Relaxed structures: HgGaTeI

In a sheet of HgGaTeI, one Ga atom in 9 was replaced by Zn, Ge or Cd. All runs used one cell of 36 atoms, in which the atoms and the in-plane lattice relaxed.

Zn substituting for Ga in a sheet of HgGaTeI, 1 in 9, spin-polarized, relaxed in r2SCAN:
36
Lattice="12.5521 0 0 -6.276 10.8704 0 0 0 18.6278" pbc="T T F"
I 6.276 1.219 6.469
I 4.194 4.826 6.469
I 8.358 4.826 6.469
I 0 4.854 6.57
I -2.073 8.444 6.57
I 2.073 8.444 6.57
I 2.117 1.222 6.747
I 10.435 1.222 6.747
I 6.276 8.426 6.747
Hg 6.276 3.623 8.3
Hg 0 0 8.409
Hg -2.136 3.78 8.361
Hg 2.136 3.78 8.361
Hg -4.071 7.131 8.361
Hg 4.071 7.131 8.361
Hg 0 7.247 8.409
Hg -1.935 10.831 8.361
Hg 1.935 10.831 8.361
Ga 6.276 3.623 10.802
Ga -2.099 3.675 10.849
Ga 2.099 3.675 10.849
Ga -4.143 7.215 10.849
Ga 4.143 7.215 10.849
Ga -2.044 10.85 10.849
Ga 2.044 10.85 10.849
Ga 0 7.247 10.913
Zn 0 0 10.996
Te 4.19 2.419 12.019
Te 8.362 2.419 12.019
Te 0 2.459 11.963
Te 6.276 6.032 12.019
Te -4.146 9.641 11.963
Te 4.146 9.641 11.963
Te -2.09 6.041 12.13
Te 2.09 6.041 12.13
Te 0 9.66 12.13

Zn substituting for Ga in a sheet of HgGaTeI, 1 in 9, spin-polarized, relaxed in PBEsol:
36
Lattice="12.4276 0 0 -6.2138 10.7626 0 0 0 18.6278" pbc="T T F"
I 6.214 1.213 6.478
I 4.157 4.775 6.478
I 8.27 4.775 6.478
I 0 4.81 6.606
I -2.048 8.358 6.606
I 2.048 8.358 6.606
I 2.108 1.217 6.788
I 10.32 1.217 6.788
I 6.214 8.329 6.788
Hg 6.214 3.588 8.277
Hg -2.128 3.743 8.347
Hg 2.128 3.743 8.347
Hg -4.036 7.048 8.347
Hg 4.036 7.048 8.347
Hg -1.908 10.734 8.347
Hg 1.908 10.734 8.347
Hg 0 0 8.443
Hg 0 7.175 8.41
Ga -2.084 3.647 10.83
Ga 2.084 3.647 10.83
Ga 6.214 3.588 10.774
Ga -4.098 7.134 10.83
Ga 4.098 7.134 10.83
Ga -2.014 10.744 10.83
Ga 2.014 10.744 10.83
Ga 0 7.175 10.906
Zn 0 0 10.989
Te 0 2.441 11.95
Te 4.152 2.397 12.013
Te 8.275 2.397 12.013
Te 6.214 5.968 12.013
Te -4.099 9.542 11.95
Te 4.099 9.542 11.95
Te -2.069 5.98 12.138
Te 2.069 5.98 12.138
Te 0 9.565 12.138

Ge substituting for Ga in a sheet of HgGaTeI, 1 in 9, spin-polarized, relaxed in r2SCAN:
36
Lattice="12.5427 0 0 -6.2714 10.8623 0 0 0 18.6278" pbc="T T F"
I 2.107 1.217 6.58
I 6.271 1.208 6.574
I 10.436 1.217 6.58
I 0 4.83 6.578
I 4.182 4.827 6.574
I 8.361 4.827 6.574
I -2.088 8.447 6.578
I 2.088 8.447 6.578
I 6.271 8.429 6.58
Hg 0 0 8.339
Hg -2.092 3.63 8.353
Hg 2.092 3.63 8.353
Hg 6.271 3.621 8.355
Hg -4.173 7.236 8.353
Hg 0 7.242 8.36
Hg 4.173 7.236 8.353
Hg -2.081 10.859 8.353
Hg 2.081 10.859 8.353
Ga -2.096 3.639 10.845
Ga 2.096 3.639 10.845
Ga 6.271 3.621 10.849
Ga -4.168 7.228 10.845
Ga 4.168 7.228 10.845
Ga -2.072 10.858 10.845
Ga 2.072 10.858 10.845
Ge 0 0 10.934
Ga 0 7.242 10.854
Te 4.178 2.412 12.061
Te 8.365 2.412 12.061
Te 0 2.511 12.098
Te -2.088 6.036 12.075
Te 2.088 6.036 12.075
Te 6.271 6.038 12.061
Te -4.097 9.607 12.098
Te 4.097 9.607 12.098
Te 0 9.653 12.075

Ge substituting for Ga in a sheet of HgGaTeI, 1 in 9, spin-polarized, relaxed in PBEsol:
36
Lattice="12.4075 0 0 -6.2037 10.7452 0 0 0 18.6278" pbc="T T F"
I 2.082 1.202 6.616
I 6.204 1.197 6.588
I 10.325 1.202 6.616
I 0 4.781 6.599
I 4.138 4.774 6.588
I 8.269 4.774 6.588
I 6.204 8.341 6.616
I -2.064 8.355 6.599
I 2.064 8.355 6.599
Hg 0 0 8.348
Hg -2.072 3.601 8.341
Hg 2.072 3.601 8.341
Hg 6.204 3.582 8.342
Hg -4.121 7.15 8.341
Hg 4.121 7.15 8.341
Hg -2.049 10.739 8.341
Hg 2.049 10.739 8.341
Hg 0 7.163 8.354
Ga -2.078 3.603 10.828
Ga 2.078 3.603 10.828
Ga 6.204 3.582 10.831
Ga -4.122 7.144 10.828
Ga 4.122 7.144 10.828
Ga 0 7.163 10.843
Ga -2.045 10.743 10.828
Ga 2.045 10.743 10.828
Ge 0 0 10.928
Te 4.134 2.387 12.061
Te 8.274 2.387 12.061
Te 0 2.482 12.093
Te -2.064 5.972 12.083
Te 2.064 5.972 12.083
Te 6.204 5.972 12.061
Te -4.054 9.504 12.093
Te 0 9.547 12.083
Te 4.054 9.504 12.093

Cd substituting for Ga in a sheet of HgGaTeI, 1 in 9, spin-polarized, relaxed in r2SCAN:
36
Lattice="12.6217 0 0 -6.3109 10.9307 0 0 0 18.6278" pbc="T T F"
I 6.311 1.222 6.508
I 4.214 4.854 6.508
I 8.408 4.854 6.508
I 0 4.877 6.586
I -2.087 8.492 6.586
I 2.087 8.492 6.586
I 2.178 1.258 6.672
I 10.443 1.258 6.672
I 6.311 8.415 6.672
Hg 0 0 8.144
Hg 6.311 3.644 8.318
Hg -2.136 3.785 8.375
Hg 2.136 3.785 8.375
Hg -4.101 7.188 8.375
Hg 4.101 7.188 8.375
Hg 0 7.287 8.407
Hg -1.965 10.888 8.375
Hg 1.965 10.888 8.375
Ga 6.311 3.644 10.82
Cd 0 0 10.905
Ga -2.102 3.699 10.865
Ga 2.102 3.699 10.865
Ga -4.158 7.261 10.865
Ga 0 7.287 10.912
Ga 4.158 7.261 10.865
Ga -2.056 10.901 10.865
Ga 2.056 10.901 10.865
Te 4.208 2.429 12.018
Te 8.414 2.429 12.018
Te 0 2.575 12.045
Te 6.311 6.072 12.018
Te -4.081 9.643 12.045
Te 4.081 9.643 12.045
Te -2.103 6.073 12.116
Te 2.103 6.073 12.116
Te 0 9.716 12.116

Cd substituting for Ga in a sheet of HgGaTeI, 1 in 9, spin-polarized, relaxed in PBEsol:
36
Lattice="12.4966 0 0 -6.2483 10.8224 0 0 0 18.6278" pbc="T T F"
I 6.248 1.217 6.511
I 4.178 4.803 6.511
I 8.318 4.803 6.511
I 0 4.836 6.618
I -2.06 8.404 6.618
I 2.06 8.404 6.618
I 2.17 1.253 6.732
I 10.326 1.253 6.732
I 6.248 8.316 6.732
Hg 0 0 8.203
Hg 6.248 3.607 8.292
Hg -2.127 3.756 8.357
Hg 2.127 3.756 8.357
Hg -4.059 7.102 8.357
Hg 4.059 7.102 8.357
Hg 0 7.215 8.41
Hg -1.932 10.786 8.357
Hg 1.932 10.786 8.357
Ga 6.248 3.607 10.788
Ga -2.09 3.674 10.842
Ga 2.09 3.674 10.842
Ga -4.112 7.176 10.842
Ga 4.112 7.176 10.842
Ga -2.022 10.795 10.842
Ga 2.022 10.795 10.842
Cd 0 0 10.918
Ga 0 7.215 10.909
Te 4.17 2.408 12.007
Te 8.326 2.408 12.007
Te 0 2.559 12.025
Te 6.248 6.007 12.007
Te -4.032 9.543 12.025
Te 4.032 9.543 12.025
Te -2.083 6.012 12.128
Te 2.083 6.012 12.128
Te 0 9.62 12.128
